Relaxed structures: Au6CuAl2

Films of Au6CuAl2 with (001) faces were cut to different thicknesses. Each has the bulk's composition, and bare surfaces. Indices refer to the conventional cell of the ordered crystal (Fmmm). On the tetragonal axes of the simpler crystal in which Al and Cu aren't told apart, (001) is of the type {110}. The in-plane lattice was held at the bulk's, and all atoms relaxed.

The (001) surface of Au6CuAl2 (Fmmm), 6.2 Å film, relaxed in r2SCAN:
9
Lattice="4.1369 0 0 -2.0684 5.6404 0 0 0 17.2053" pbc="T T F"
Au 2.068 1.693 6.527
Au 0 3.947 6.527
Al 0 0 6.616
Cu 2.068 0 8.603
Au 0 1.753 8.603
Au 2.068 3.887 8.603
Al 0 0 10.589
Au 2.068 1.693 10.678
Au 0 3.947 10.678

The (001) surface of Au6CuAl2 (Fmmm), 6.2 Å film, relaxed in PBEsol:
9
Lattice="4.1099 0 0 -2.055 5.5871 0 0 0 17.2053" pbc="T T F"
Al 0 0 6.608
Au 2.055 1.707 6.551
Au 0 3.88 6.551
Cu 2.055 0 8.603
Au 0 1.743 8.603
Au 2.055 3.844 8.603
Al 0 0 10.598
Au 2.055 1.707 10.654
Au 0 3.88 10.654

The (001) surface of Au6CuAl2 (Fmmm), 18.6 Å film, relaxed in r2SCAN:
27
Lattice="4.1369 0 0 -2.0684 5.6404 0 0 0 29.6215" pbc="T T F"
Au 2.068 1.655 6.509
Au 0 3.986 6.509
Al 0 0 6.576
Cu 2.068 0 8.639
Au 0 1.774 8.568
Au 2.068 3.866 8.568
Al 0 0 10.513
Au 2.068 1.704 10.695
Au 0 3.937 10.695
Au 0 1.667 12.702
Au 2.068 3.974 12.702
Al 2.068 0 12.85
Cu 0 0 14.811
Au 2.068 1.78 14.811
Au 0 3.86 14.811
Al 2.068 0 16.771
Au 0 1.667 16.919
Au 2.068 3.974 16.919
Au 2.068 1.704 18.926
Au 0 3.937 18.926
Al 0 0 19.109
Cu 2.068 0 20.983
Au 0 1.774 21.054
Au 2.068 3.866 21.054
Al 0 0 23.045
Au 2.068 1.655 23.112
Au 0 3.986 23.112

The (001) surface of Au6CuAl2 (Fmmm), 18.6 Å film, relaxed in PBEsol:
27
Lattice="4.1099 0 0 -2.055 5.5871 0 0 0 29.6215" pbc="T T F"
Al 0 0 6.61
Au 2.055 1.678 6.563
Au 0 3.909 6.563
Au 0 1.766 8.609
Au 2.055 3.821 8.609
Cu 2.055 0 8.655
Al 0 0 10.542
Au 2.055 1.7 10.712
Au 0 3.887 10.712
Au 0 1.672 12.714
Au 2.055 3.915 12.714
Al 2.055 0 12.867
Cu 0 0 14.811
Au 2.055 1.777 14.811
Au 0 3.81 14.811
Al 2.055 0 16.755
Au 0 1.672 16.908
Au 2.055 3.915 16.908
Au 2.055 1.7 18.909
Au 0 3.887 18.909
Al 0 0 19.08
Cu 2.055 0 20.967
Au 0 1.766 21.012
Au 2.055 3.821 21.012
Al 0 0 23.011
Au 2.055 1.678 23.058
Au 0 3.909 23.058
